Relaxed structures: BaMnRhP2

Films of BaMnRhP2 with (100) faces were cut to different thicknesses. Each has the bulk's composition, and bare surfaces. The in-plane lattice was held at the bulk's, and all atoms relaxed.

BaMnRhP2 (I-4m2), relaxed in PBEsol:
{"group": "I-4m2", "cell": {"a": 3.913, "c": 12.091}, "sites": [["Ba", "2a", 0, 0, 0], ["Mn", "2d", 0, 0.5, 0.75], ["P", "4e", 0, 0, 0.3448], ["Rh", "2c", 0, 0.5, 0.25]]}

The (100) surface of BaMnRhP2 (I-4m2), 3.9 Å film, spin-polarized, relaxed in PBEsol:
10
Lattice="12.0912 0 0 0 3.9132 0 0 0 14.9566" pbc="T T F"
P 2.238 1.957 5.183
Mn 3.26 0 5.749
Ba 0.106 0 6.783
P 9.72 1.957 6.912
Rh 2.814 1.957 7.414
Rh 8.859 0 7.543
P 3.674 0 8.044
Ba 6.152 1.957 8.173
Mn 9.305 1.957 9.208
P 8.283 0 9.773

The (100) surface of BaMnRhP2 (I-4m2), 5.9 Å film, spin-polarized, relaxed in PBEsol:
15
Lattice="12.0912 0 0 0 3.9132 0 0 0 16.9132" pbc="T T F"
P 2.028 1.957 6.444
Ba 6.136 1.957 6.388
Rh 8.953 0 6.616
P 10.019 1.957 6.58
Mn 3.062 0 6.693
P 4.485 0 8.457
P 7.683 0 8.457
Ba 12.05 0 8.457
Rh 3.267 1.957 8.457
Mn 8.85 1.957 8.457
Mn 3.062 0 10.221
Rh 8.953 0 10.297
P 10.019 1.957 10.333
P 2.028 1.957 10.469
Ba 6.136 1.957 10.525

The (100) surface of BaMnRhP2 (I-4m2), 5.9 Å film, spin-polarized, relaxed in r2SCAN (doubtful):
15
Lattice="12.3597 0 0 0 3.9393 0 0 0 16.9132" pbc="T T F"
Ba 6.412 1.97 6.273
P 10.105 1.97 6.28
P 2.01 1.97 6.525
Rh 9.09 0 6.627
Mn 3.138 0 6.691
P 4.712 0 8.457
P 7.766 0 8.457
Ba 12.284 0 8.457
Rh 3.432 1.97 8.457
Mn 9.17 1.97 8.457
Mn 3.138 0 10.222
Rh 9.09 0 10.286
P 2.01 1.97 10.388
Ba 6.412 1.97 10.64
P 10.105 1.97 10.633

The (100) surface of BaMnRhP2 (I-4m2), 7.8 Å film, spin-polarized, relaxed in PBEsol:
20
Lattice="12.0912 0 0 0 3.9132 0 0 0 18.8698" pbc="T T F"
P 2.289 1.957 6.139
Ba 6.207 1.957 6.539
Mn 3.242 0 6.569
P 9.759 1.957 6.602
Rh 8.708 0 6.858
Ba 12.067 0 7.831
Rh 3.196 1.957 8.305
P 4.407 0 8.556
Mn 8.895 1.957 8.694
P 7.73 0 8.871
P 1.685 1.957 9.998
Mn 2.85 0 10.175
P 10.453 1.957 10.314
Rh 9.242 0 10.565
Ba 6.022 1.957 11.039
Rh 2.663 1.957 12.012
Ba 0.161 0 12.331
P 3.713 0 12.268
Mn 9.288 1.957 12.301
P 8.334 0 12.731

The (100) surface of BaMnRhP2 (I-4m2), 7.8 Å film, spin-polarized, relaxed in r2SCAN (doubtful):
20
Lattice="12.3597 0 0 0 3.9393 0 0 0 18.8698" pbc="T T F"
P 2.09 1.97 6
Mn 3.193 0 6.296
P 9.933 1.97 6.547
Ba 6.519 1.97 6.568
Rh 9.01 0 7.061
Ba 12.323 0 7.731
Rh 3.254 1.97 8.092
P 4.547 0 8.203
Mn 9.219 1.97 8.887
P 7.892 0 9.046
P 1.712 1.97 9.823
Mn 3.04 0 9.983
P 10.727 1.97 10.667
Rh 9.434 0 10.778
Ba 6.143 1.97 11.139
Rh 2.83 1.97 11.809
Ba 0.339 0 12.302
P 3.753 0 12.322
Mn 9.373 1.97 12.573
P 8.27 0 12.87
